Computed properties of TiTa2RhAl8 (Pmm2)

TiTa2RhAl8 was built from TiTa2CoAl8 (Pmm2; itself made from TiAl2 by substitution) by replacing Co by Rh.

r2SCAN: meta-GGA DFT (VASP), gave the structure
PBEsol: plane-wave DFT (VASP), relaxed for itself
PET-OMat-S: machine-learned potential, relaxed for itself
TASK: meta-GGA DFT (VASP), at the r2SCAN geometry

Computing times, on virtual CPUs of a shared Intel Xeon server
Method | k-points | One run
r2SCAN (VASP) | 9×9×3 | not given
r2SCAN (GPAW) | 9×9×3 | 4.5 min on 8 CPUs
PBEsol (VASP) | 9×9×3 | not given
TASK (VASP) | 9×9×3 | not given
PET-OMat-S | n/a | under 1 s on 1 CPU
One run is the wall time to compute the 12-atom cell from scratch, at fixed geometry with those k-points, plus any analysis of its bands, orbitals and charges, which differs between methods.

TASK is a meta-GGA for band gaps, whose exchange depends strongly on the kinetic energy density, with LDA correlation. The density of states is a broadened average over interpolated bands, and can be 20% or more from the value at the Fermi level itself.

Orthorhombic, Pmm2 (No. 25), with a = 3.921 Å, b = 3.953 Å, c = 11.917 Å
Al 1b (0, 1/2, 0.0017), 1c (1/2, 0, 0.0009), 1d (1/2, 1/2, 0.8244), 1d (1/2, 1/2, 0.1841), 1a (0, 0, 0.4905), 1d (1/2, 1/2, 0.4925), 1c (1/2, 0, 0.3307), 1c (1/2, 0, 0.6642)
Ti 1b (0, 1/2, 0.6532)
Rh 1b (0, 1/2, 0.3567)
Ta 1a (0, 0, 0.1586), 1a (0, 0, 0.8425)

Method | Formation energy (eV/atom) | Volume per atom (Å³) | Bulk modulus (GPa) | Density of states within 0.4 eV of E_F (states/eV per atom)
r2SCAN | −0.421 | 15.39 | n/a | 0.44
PBEsol | −0.371 | 15.31 | n/a | 0.48
PET-OMat-S | −0.378 | 15.71 | 128 | n/a
TASK | n/a | n/a | n/a | 0.39

It has no band gap in r2SCAN.

At 0 K, PET-OMat-S finds no imaginary vibration in a supercell of 48 atoms.